Relaxed structures: Ti6CN5

In Ti6CN5, every Ti atom was replaced by Zr, Nb or Hf. Each began in the structure of Ti6CN5, and the atoms and the lattice relaxed within its symmetry.

Zr6CN5 (C2/m), relaxed in PBEsol (VASP):
{"group": "C2/m", "cell": {"a": 5.601, "b": 9.707, "c": 5.607, "beta": 109.52}, "sites": [["C", "2c", 0, 0, 0.5], ["N", "2b", 0, 0.5, 0], ["N", "4g", 0, 0.1657, 0], ["N", "4h", 0, 0.3327, 0.5], ["Zr", "4i", 0.2486, 0, 0.2533], ["Zr", "8j", 0.2483, 0.1653, 0.7494]]}

Hf6CN5 (C2/m), relaxed in PBEsol (VASP):
{"group": "C2/m", "cell": {"a": 5.523, "b": 9.569, "c": 5.529, "beta": 109.52}, "sites": [["C", "2c", 0, 0, 0.5], ["Hf", "4i", 0.2481, 0, 0.2539], ["Hf", "8j", 0.2479, 0.165, 0.749], ["N", "2b", 0, 0.5, 0], ["N", "4g", 0, 0.1662, 0], ["N", "4h", 0, 0.3327, 0.5]]}

Zr6CN5 (C2/m), held on the lattice of Ti6CN5, relaxed in PBEsol (VASP):
{"group": "C2/m", "cell": {"a": 5.168, "b": 8.958, "c": 5.17, "beta": 109.47}, "sites": [["C", "2c", 0, 0, 0.5], ["N", "2b", 0, 0.5, 0], ["N", "4g", 0, 0.1653, 0], ["N", "4h", 0, 0.3327, 0.5], ["Zr", "4i", 0.2494, 0.5, 0.7487], ["Zr", "8j", 0.2499, 0.3335, 0.2496]]}
